Relaxed structures: Si

Biaxial strain was applied to pure Si in the (001) plane. Positive strain is tensile. The atoms and the rest of the lattice relaxed, so that the only stress is the imposed one.

Si (Cmcm), -0.75% biaxial strain in the (001) plane, relaxed in PBE (GPAW):
{"group": "Cmcm", "cell": {"a": 3.828, "b": 10.681, "c": 12.816}, "sites": [["Si", "8f", 0, 0.0284, 0.5902], ["Si", "8f", 0, 0.243, 0.5547], ["Si", "8f", 0, 0.4285, 0.6577]]}

Si (Cmcm), -1.5% biaxial strain in the (001) plane, relaxed in PBE (GPAW):
{"group": "Cmcm", "cell": {"a": 3.799, "b": 10.6, "c": 12.872}, "sites": [["Si", "8f", 0, 0.0282, 0.59], ["Si", "8f", 0, 0.2432, 0.5547], ["Si", "8f", 0, 0.4283, 0.6582]]}

Si (Cmcm), -2.25% biaxial strain in the (001) plane, relaxed in PBE (GPAW):
{"group": "Cmcm", "cell": {"a": 3.771, "b": 10.519, "c": 12.932}, "sites": [["Si", "8f", 0, 0.028, 0.5897], ["Si", "8f", 0, 0.2435, 0.5547], ["Si", "8f", 0, 0.4281, 0.6587]]}

Si (Cmcm), -2.25% biaxial strain in the (001) plane, relaxed in r2SCAN (GPAW):
{"group": "Cmcm", "cell": {"a": 3.749, "b": 10.487, "c": 12.858}, "sites": [["Si", "8f", 0, 0.0282, 0.5898], ["Si", "8f", 0, 0.2433, 0.5549], ["Si", "8f", 0, 0.428, 0.6587]]}

Si (Cmcm), -2.25% biaxial strain in the (001) plane, relaxed in LDA (CP2K):
{"group": "Cmcm", "cell": {"a": 3.706, "b": 10.386, "c": 12.715}, "sites": [["Si", "8f", 0, 0.0285, 0.0899], ["Si", "8f", 0, 0.2435, 0.0551], ["Si", "8f", 0, 0.4281, 0.1587]]}

Si (Cmcm), -2.25% biaxial strain in the (001) plane, other dimensions held, relaxed in PBE (GPAW):
{"group": "Cmcm", "cell": {"a": 3.771, "b": 10.519, "c": 12.762}, "sites": [["Si", "8f", 0, 0.0283, 0.5903], ["Si", "8f", 0, 0.2434, 0.555], ["Si", "8f", 0, 0.4283, 0.6584]]}
